Relaxed structures: Na2In2SiS6

In Na2In2SiS6, one Si atom in 4 was replaced by B or Al. All runs used one cell of 44 atoms, in which the atoms and the lattice relaxed.

Na2In2SiS6 (Cc), relaxed in HSE06:
{"group": "Cc", "cell": {"a": 12.05, "b": 7.957, "c": 12.357, "beta": 108.1}, "sites": [["In", "4a", 0.1441, 0.4492, 0.492], ["In", "4a", 0.4638, 0.0887, 0.191], ["Na", "4a", 0.0073, 0.071, 0.0088], ["Na", "4a", 0.2858, 0.2073, 0.8279], ["S", "4a", 0.0231, 0.285, 0.1987], ["S", "4a", 0.0846, 0.2969, 0.8747], ["S", "4a", 0.2522, 0.0612, 0.1751], ["S", "4a", 0.281, 0.2717, 0.428], ["S", "4a", 0.281, 0.4953, 0.1876], ["S", "4a", 0.4833, 0.2198, 0.0188], ["Si", "4a", 0.2087, 0.2866, 0.2487]]}

Na2In2SiS6 (Cc), relaxed in PBEsol:
{"group": "Cc", "cell": {"a": 11.912, "b": 7.907, "c": 12.214, "beta": 108.25}, "sites": [["In", "4a", 0.1469, 0.4471, 0.4928], ["In", "4a", 0.4631, 0.088, 0.1907], ["Na", "4a", 0.005, 0.0709, 0.0072], ["Na", "4a", 0.2861, 0.2052, 0.8262], ["S", "4a", 0.0198, 0.2819, 0.2004], ["S", "4a", 0.0858, 0.2962, 0.876], ["S", "4a", 0.2483, 0.058, 0.1695], ["S", "4a", 0.2834, 0.261, 0.4308], ["S", "4a", 0.2851, 0.4935, 0.1906], ["S", "4a", 0.4833, 0.222, 0.018], ["Si", "4a", 0.2082, 0.283, 0.249]]}

Na2In2SiS6 (Cc), relaxed in r2SCAN:
{"group": "Cc", "cell": {"a": 12.026, "b": 7.9, "c": 12.315, "beta": 108.27}, "sites": [["In", "4a", 0.1457, 0.4474, 0.4925], ["In", "4a", 0.4629, 0.0882, 0.1906], ["Na", "4a", 0.0062, 0.0717, 0.008], ["Na", "4a", 0.2863, 0.2082, 0.8272], ["S", "4a", 0.0222, 0.2817, 0.1998], ["S", "4a", 0.0853, 0.2957, 0.875], ["S", "4a", 0.2503, 0.0568, 0.1722], ["S", "4a", 0.282, 0.2643, 0.4292], ["S", "4a", 0.2828, 0.493, 0.1895], ["S", "4a", 0.4827, 0.221, 0.0181], ["Si", "4a", 0.2085, 0.2823, 0.249]]}

B substituting for Si in Na2In2SiS6 (Cc), 1 in 4, spin-polarized, relaxed in HSE06:
44
Lattice="0.0427 7.9355 0.0042 -12.0086 -0.0646 0.1123 2.1305 3.9862 11.6242" pbc="T T T"
In -1.709 4.379 0.115
In -7.729 0.307 0.182
S -3.612 5.795 0.834
S -9.285 1.96 1.263
S -1.429 2.338 1.451
S -7.479 6.202 1.511
Na -3.982 1.569 2.012
Na -10.054 5.489 2.225
Si -3.469 5.634 2.94
B -9.564 1.646 3.155
S -7.65 1.684 3.439
S -1.433 5.618 3.549
In -0.698 3.195 3.643
S -4.605 3.97 3.599
In -6.774 7.207 3.627
S -10.513 8.043 3.611
S -4.284 7.423 3.821
S -10.253 3.274 3.921
S -1.721 2.167 5.618
S -7.672 6.238 5.672
Na -8.132 3.485 5.814
Na -1.959 7.329 5.751
In -3.738 3.542 5.908
In -9.753 7.563 5.914
S 0.476 6.107 6.642
S -5.65 10.144 6.673
S -3.445 5.562 7.286
S -9.439 9.529 7.368
Na -0.018 10.264 7.817
Na -6.029 6.263 7.886
Si 0.635 6.243 8.748
Si -5.42 10.209 8.78
S -3.365 10.178 9.324
In -2.669 4.645 9.425
S -0.482 7.904 9.445
S -6.57 3.924 9.539
S -9.339 6.178 9.492
In -8.68 8.603 9.505
S -0.179 4.449 9.609
S -6.188 8.405 9.648
S -3.567 5.652 11.459
Na -3.859 8.443 11.556
S -9.53 9.627 11.557
Na -9.868 4.459 11.691

B substituting for Si in Na2In2SiS6 (Cc), 1 in 4, spin-polarized, relaxed in PBEsol:
44
Lattice="0.0414 7.8787 0.0048 -11.8981 -0.0627 0.1747 2.048 3.9588 11.4062" pbc="T T T"
In -1.726 4.414 0.105
In -7.732 0.33 0.182
Na -11.783 0.502 0.259
S -3.595 5.891 0.801
S -9.276 2.006 1.242
S -1.453 2.35 1.399
S -7.431 6.159 1.487
Na -3.941 1.475 1.984
Na -9.954 5.418 2.267
Si -3.452 5.63 2.907
B -9.509 1.646 3.136
S -7.593 1.695 3.428
S -4.609 3.938 3.48
S -1.403 5.616 3.496
S -10.485 7.987 3.542
In -0.721 3.19 3.586
In -6.734 7.177 3.598
S -4.257 7.384 3.873
S -10.17 3.251 3.961
S -1.736 2.13 5.539
S -7.65 6.164 5.611
Na -1.927 7.273 5.725
Na -8.044 3.45 5.798
In -3.771 3.478 5.793
In -9.739 7.47 5.843
S 0.443 5.936 6.511
S -5.639 9.932 6.516
S -3.469 5.51 7.144
S -9.394 9.449 7.262
Na -0.02 10.295 7.68
Na -6.001 6.274 7.776
Si 0.592 6.176 8.618
Si -5.414 10.096 8.63
S -3.346 10.071 9.146
S -0.547 7.872 9.212
S -6.603 3.886 9.303
In -2.698 4.598 9.283
S -9.258 6.11 9.411
In -8.643 8.537 9.402
S -0.219 4.419 9.562
S -6.16 8.327 9.59
S -3.636 5.631 11.282
Na -3.836 8.391 11.408
S -9.499 9.601 11.423

B substituting for Si in Na2In2SiS6 (Cc), 1 in 4, spin-polarized, relaxed in r2SCAN:
44
Lattice="0.0377 7.8813 0.0028 -11.9931 -0.0567 0.1491 2.0889 3.9559 11.5413" pbc="T T T"
In -1.728 4.389 0.108
In -7.758 0.328 0.184
Na -11.921 0.504 0.17
S -3.619 5.839 0.823
S -9.323 1.992 1.248
S -1.448 2.335 1.433
S -7.489 6.162 1.51
Na -3.978 1.536 2.004
Na -10.051 5.458 2.247
Si -3.475 5.633 2.929
B -9.572 1.664 3.157
S -7.648 1.7 3.452
S -4.621 3.953 3.549
S -1.434 5.614 3.526
In -0.71 3.185 3.626
In -6.776 7.17 3.627
S -10.542 8.004 3.589
S -4.29 7.4 3.856
S -10.25 3.285 3.955
S -1.731 2.142 5.595
S -7.689 6.181 5.66
Na -1.96 7.272 5.748
Na -8.114 3.446 5.813
In -3.77 3.496 5.866
In -9.786 7.49 5.895
S 0.453 5.988 6.593
S -5.667 9.991 6.613
S -3.477 5.525 7.241
S -9.459 9.468 7.338
Na -0.035 10.221 7.771
Na -6.049 6.226 7.852
Si 0.607 6.168 8.701
Si -5.441 10.099 8.724
S -0.525 7.845 9.349
S -3.382 10.08 9.256
S -6.608 3.877 9.442
In -2.692 4.607 9.381
S -9.345 6.119 9.472
In -8.693 8.548 9.478
S -0.205 4.395 9.607
S -6.203 8.316 9.64
S -3.615 5.626 11.403
Na -3.877 8.398 11.508
S -9.554 9.591 11.518

Al substituting for Si in Na2In2SiS6 (Cc), 1 in 4, spin-polarized, relaxed in HSE06:
44
Lattice="-0.0232 7.983 0.0209 -12.1497 0.0335 0.1891 2.0482 4.0158 11.6165" pbc="T T T"
Na -0.027 0.56 0.043
In -7.767 0.389 0.14
In -1.785 4.432 0.136
S -3.728 5.812 0.845
S -9.323 2.117 1.049
S -1.463 2.422 1.521
S -7.664 6.358 1.545
Na -4.052 1.636 2.05
Na -10.25 5.636 2.243
Si -3.604 5.701 2.959
Al -9.792 1.775 3.227
S -7.533 1.773 3.464
S -4.713 4.024 3.627
S -1.576 5.741 3.565
In -0.841 3.354 3.723
In -6.908 7.316 3.673
S -4.42 7.486 3.836
S -10.927 7.955 3.802
S -10.554 3.656 4.133
S -1.822 2.245 5.673
S -7.82 6.316 5.713
Na -2.001 7.41 5.791
Na -8.24 3.535 5.894
In -3.862 3.598 5.942
In -9.953 7.533 6.035
S 0.389 6.045 6.719
S -5.825 10.212 6.702
S -3.549 5.625 7.303
S -9.66 9.572 7.404
Na -0.053 10.403 7.818
Na -6.117 6.428 7.905
Si 0.528 6.259 8.818
Si -5.631 10.325 8.812
In -2.781 4.689 9.439
S -0.585 7.951 9.443
S -3.586 10.281 9.391
S -6.702 4.02 9.499
S -9.587 6.3 9.642
In -8.928 8.723 9.589
S -0.299 4.476 9.692
S -6.429 8.542 9.702
S -3.678 5.746 11.449
Na -4.13 8.539 11.635
S -9.83 9.813 11.593

Al substituting for Si in Na2In2SiS6 (Cc), 1 in 4, spin-polarized, relaxed in PBEsol:
44
Lattice="-0.0197 7.9567 0.0434 -11.9868 0.0287 0.2777 1.9338 4.0367 11.3519" pbc="T T T"
In -1.808 4.455 0.148
Na -0.01 0.524 0.241
Na -6.062 4.539 0.168
S -3.683 5.939 0.828
S -9.501 2.128 0.891
S -1.542 2.42 1.489
S -7.592 6.386 1.55
Na -4.091 1.626 2.083
Na -10.113 5.627 2.321
Si -3.555 5.731 2.944
Al -9.639 1.803 3.135
S -7.396 1.801 3.466
S -4.722 4.052 3.528
S -1.51 5.736 3.521
In -0.821 3.334 3.658
In -6.826 7.34 3.678
S -10.856 7.978 3.742
S -4.341 7.487 3.904
S -10.383 3.65 4.157
S -1.81 2.223 5.595
S -7.76 6.257 5.662
Na -1.943 7.4 5.748
In -3.861 3.557 5.824
Na -8.093 3.492 5.854
In -9.874 7.498 5.954
S 0.392 5.904 6.582
S -5.749 10.013 6.55
S -3.543 5.607 7.138
S -9.573 9.532 7.313
Na -0.041 10.499 7.707
Na -6.043 6.493 7.786
Si 0.453 6.235 8.679
Si -5.604 10.266 8.666
S -6.727 4.006 9.202
S -0.68 7.959 9.181
S -3.546 10.246 9.226
In -2.837 4.695 9.3
In -8.851 8.692 9.496
S -0.365 4.491 9.631
S -9.473 6.258 9.573
S -6.367 8.513 9.65
S -3.81 5.808 11.236
S -9.794 9.825 11.444
In -5.881 4.498 11.511

Al substituting for Si in Na2In2SiS6 (Cc), 1 in 4, spin-polarized, relaxed in r2SCAN:
44
Lattice="-0.0199 7.9321 0.028 -12.1254 0.0283 0.2325 2.0029 4.0016 11.5227" pbc="T T T"
Na -0.001 0.557 0.129
In -1.801 4.436 0.137
S -3.724 5.859 0.84
S -9.437 2.119 0.995
S -1.496 2.411 1.511
S -7.662 6.326 1.555
Na -4.073 1.63 2.057
Na -10.226 5.601 2.275
Si -3.598 5.705 2.955
Al -9.769 1.789 3.207
S -7.518 1.789 3.487
S -1.565 5.731 3.548
S -4.729 4.023 3.584
In -0.834 3.337 3.706
In -6.894 7.284 3.686
S -10.929 7.923 3.783
S -4.407 7.472 3.876
S -10.525 3.651 4.164
S -1.819 2.223 5.654
S -7.819 6.249 5.707
Na -1.99 7.363 5.79
Na -8.213 3.486 5.895
In -3.881 3.554 5.899
In -9.965 7.456 6.016
S -5.813 10.051 6.643
S 0.378 5.933 6.674
S -3.568 5.593 7.251
S -9.659 9.501 7.382
Na -0.042 10.395 7.774
Na -6.115 6.406 7.864
Si 0.496 6.2 8.773
Si -5.641 10.221 8.757
S -0.624 7.912 9.341
S -3.592 10.195 9.326
S -6.74 3.978 9.38
In -2.813 4.663 9.398
S -9.585 6.231 9.631
In -8.925 8.658 9.57
S -0.334 4.442 9.693
S -6.428 8.459 9.698
S -3.751 5.739 11.385
Na -4.143 8.515 11.595
S -9.842 9.77 11.556
In -5.817 4.415 11.665
